Monoclinic SrSbO2Br from first principles

This crystal was built from SrSbO2Cl (P21/m) by replacing Cl by Br.

How was it computed?
The geometry is from HSE06 (VASP, 520 eV cutoff) under symmetry constraints. Values from r2SCAN (VASP) and the machine-learned potential MACE-MPA-0 follow a separate relaxation.

Computing times, on virtual CPUs of a shared Intel Xeon server
Method | k-points | One run
HSE06 (VASP) | 3×4×3 | 15 min on 16 CPUs
r2SCAN (VASP) | 4×7×4 | 5 min on 2 CPUs
DD-RSH-CAM (VASP) | 2×4×2 | 4.5 min on 8 CPUs
MACE-MPA-0 | n/a | under 1 s on 1 CPU
One run is the wall time to compute the 10-atom cell from scratch, at fixed geometry with those k-points, plus any analysis of its bands, orbitals and charges, which differs between methods. One run of DD-RSH-CAM (VASP) leaves out the run for its permittivity. Semilocal runs correct the energies, forces and stresses of HSE06 (VASP) for a coarse k-mesh, and a single run's time leaves them out.

Spin-orbit coupling is left out of the properties listed below, though the crystal holds Sb. The formation energy's elemental references include the Br2 molecule. The HSE06 k-mesh is coarse, which can put its gap about 0.05 eV off.

Where are the atoms?
The crystal is monoclinic (P21/m). Its primitive cell in POSCAR format:
SrSbO2Br
1.0
7.2028 0 0.1558
0 4.1836 0
-1.9898 0 7.4704
O Br Sr Sb
4 2 2 2
Direct
0.9587 0.75 0.077
0.0413 0.25 0.923
0.9906 0.75 0.6663
0.0094 0.25 0.3337
0.5707 0.75 0.3072
0.4293 0.25 0.6928
0.1857 0.75 0.4255
0.8143 0.25 0.5745
0.1437 0.75 0.9115
0.8563 0.25 0.0885

What is known of its stability?
At 0 K, MACE-MPA-0 finds no imaginary vibration in a supercell of 20 atoms.

What does the calculation predict?
Property | HSE06 | r2SCAN | MACE-MPA-0
Band gap (eV) | 4.30 | 3.64 | n/a
Formation energy (eV/atom) | −2.076 | −2.242 | −2.148
Volume per atom (Å³) | 22.64 | 22.51 | 22.87
Bulk modulus (GPa) | n/a | n/a | 35
Harmonic-mean electron mass (m_e) | 0.897 | 0.939 | n/a
Harmonic-mean hole mass (m_e) | 1.01 | 1.07 | n/a

In HSE06 the gap is indirect. TASK in the program GPAW has no result, as it didn't converge within the allowed steps.